Relaxed structures: HfZrSe4

Shear strain was applied to HfZrSe4 between [1-100] and [11-20]. The strain is the decrease of the right angle between them, in hundredths of a radian. Only the atoms relaxed in the strained cells.

HfZrSe4 (P-3m1), +1.2% shear strain between [1-100] and [11-20], relaxed in PBE+D3(BJ) (VASP):
{"group": "P-1", "cell": {"a": 3.707, "b": 3.726, "c": 12.114, "alpha": 90.0, "beta": 90.0, "gamma": 119.48}, "sites": [["Hf", "1a", 0, 0, 0], ["Se", "2i", 0.3334, 0.665, 0.6324], ["Se", "2i", 0.3334, 0.6651, 0.1304], ["Zr", "1b", 0, 0, 0.5]]}

HfZrSe4 (P-3m1), +2.4% shear strain between [1-100] and [11-20], relaxed in PBE+D3(BJ) (VASP):
{"group": "P-1", "cell": {"a": 3.688, "b": 3.727, "c": 12.114, "alpha": 90.0, "beta": 90.0, "gamma": 118.97}, "sites": [["Hf", "1a", 0, 0, 0], ["Se", "2i", 0.3334, 0.6633, 0.6324], ["Se", "2i", 0.3334, 0.6635, 0.1304], ["Zr", "1b", 0, 0, 0.5]]}

HfZrSe4 (P-3m1), +3.6% shear strain between [1-100] and [11-20], relaxed in PBE+D3(BJ) (VASP):
{"group": "P-1", "cell": {"a": 3.668, "b": 3.727, "c": 12.114, "alpha": 90.0, "beta": 90.0, "gamma": 118.44}, "sites": [["Hf", "1a", 0, 0, 0], ["Se", "2i", 0.3336, 0.6616, 0.6324], ["Se", "2i", 0.3336, 0.662, 0.1304], ["Zr", "1b", 0, 0, 0.5]]}
